Monoclinic Bi2CoNiO6 from first principles

The starting structure is that of CoBi2MnO6 (C2), with Co replaced by Ni, and Mn replaced by Co.

Method
VASP relaxed the atoms and the lattice in PBE+U, with PBE PAW potentials (O, Co, Ni_pv, Bi), a 520 eV cutoff, Gaussian smearing of 0.05 eV, U = 3.32 eV on Co d, U = 6.2 eV on Ni d and 5×5×3 k-points along the computed cell's own vectors. r2SCAN was run once at that geometry, with no U, from the same starting spins. The spins are collinear and spin–orbit coupling is left out, so no moment has an orbital part. An atom's moment is the part within a sphere round it, so the atoms' moments needn't add up to the cell's. In a test, such moments on V to Ni lay typically 0.2 to 0.4 μB from measured ordered moments. In a test, a search of spin orders like the one below ended with antiparallel spins for three in four known antiferromagnets, and with parallel ones for seven in eight ferromagnets.

Computing times, on virtual CPUs of a shared server
Method | k-points | Work | Runs | Total CPU time
PBE+U (VASP) | 5×5×3 | 1 cell of 20 atoms, relaxed | 23 | 25 h
r2SCAN (VASP) | 5×5×3 | 1 cell of 20 atoms, fixed geometry | 1 | 58 min
A total includes any relaxation, mostly from another method's geometry, and further runs for band edges, spin states, other properties or references, whose cells and meshes can differ.

The PBE+U formation energy is against the pure elements, each relaxed by the same method but with no U on Co or Ni. It includes the fitted corrections of Wang et al. (2021) that the Materials Project uses: −0.687 eV for each O, −1.638 eV for each Co and −2.541 eV for each Ni. In a test on known compounds, such values lay typically 0.05 eV per atom from measured enthalpies, and over 0.18 in one case of ten. It doesn't show whether the crystal is stable against other compounds.

Results
Property | Method and value
Net spin moment of the 20-atom cell | PBE+U gives 6.00 μB, r2SCAN gives 6.00 μB
Formation energy | PBE+U gives −1.392 eV/atom
Volume | PBE+U gives 11.78 Å³ per atom

In PBE+U the state given has parallel spins, and a gap at the computed k-points. Its spins started with sizes of 0.6 μB on Co and 1 μB on Ni. The crystal was first relaxed from a start with parallel spins, and two other patterns of signs were then tried at that geometry. The first state is the one given. The nearest other had antiparallel spins that don't cancel, with a net moment of 2.00 μB for this cell, and lay 41 meV per atom of Co or Ni above it. An order that wasn't tried may lie lower. The same was done from high starting moments on Co and Ni, which ended 23 meV per atom higher, with up to 2.3 μB on Co or Ni. The relaxation kept the symmetry of the atoms and their starting spins. Any distortions of under 0.02 Å were then averaged out. The crystal started in the space group C2 and ended in C2/c.

Structure
The crystal is monoclinic, C2/c (No. 15), with a = 9.510 Å, b = 5.403 Å, c = 9.650 Å, β = 108.1°. These and the sites are of the conventional cell, and the computed one has 20 atoms.

Element | Site | Position | Spin moment in PBE+U (μB) | Spin moment in r2SCAN (μB)
O | 8f | 0.3387, 0.4587, 0.1070 | 0.00 | 0.05
O | 8f | 0.1521, 0.4545, 0.3429 | 0.03 | 0.11
O | 8f | 0.0920, 0.6912, 0.0820 | −0.02 | 0.03
Co | 4d | 1/4, 3/4, 0 | 1.19 | 0.97
Ni | 4e | 0, 0.7348, 1/4 | 1.74 | 1.59
Bi | 8f | 0.1305, 0.2684, 0.1202 | 0.01 | 0.01